Relaxed structures: CrPI

A second layer was laid on a sheet of CrPI, in different stackings. The atoms and the in-plane lattice relaxed, and the threefold axis kept the layers from sliding.

A sheet of CrPI, spin-polarized, relaxed in rev-vdW-DF2 (VASP):
3
Lattice="3.5692 0 0 -1.7846 3.0911 0 0 0 16.0981" pbc="T T F"
P 1.785 1.03 6.533
Cr 0 2.061 7.594
I 1.785 1.03 9.606

A sheet of CrPI, two layers, parallel, P over Cr, spin-polarized, relaxed in rev-vdW-DF2 (VASP):
6
Lattice="3.546 0 0 -1.773 3.071 0 0 0 22.1437" pbc="T T F"
P 0 2.047 6.529
Cr 0 0 7.596
I 0 2.047 9.597
P 0 0 12.501
Cr 1.773 1.024 13.632
I 0 0 15.622

A sheet of CrPI, two layers, parallel, P over a hollow, spin-polarized, relaxed in rev-vdW-DF2 (VASP):
6
Lattice="3.554 0 0 -1.777 3.0779 0 0 0 22.1437" pbc="T T F"
P 0 2.052 6.479
Cr 0 0 7.542
I 0 2.052 9.523
P 1.777 1.026 12.564
Cr 0 2.052 13.688
I 1.777 1.026 15.683

A sheet of CrPI, two layers, turned 180°, P over Cr, spin-polarized, relaxed in rev-vdW-DF2 (VASP):
6
Lattice="3.5528 0 0 -1.7764 3.0768 0 0 0 22.1437" pbc="T T F"
P 0 2.051 6.472
Cr 0 0 7.533
I 0 2.051 9.524
P 0 0 12.57
Cr 0 2.051 13.692
I 0 0 15.689

A sheet of CrPI, two layers, turned 180°, P over a hollow, spin-polarized, relaxed in rev-vdW-DF2 (VASP):
6
Lattice="3.5564 0 0 -1.7782 3.0799 0 0 0 22.1437" pbc="T T F"
P 0 2.053 6.574
Cr 0 0 7.641
I 0 2.053 9.613
P 1.778 1.027 12.479
Cr 0 0 13.589
I 1.778 1.027 15.583
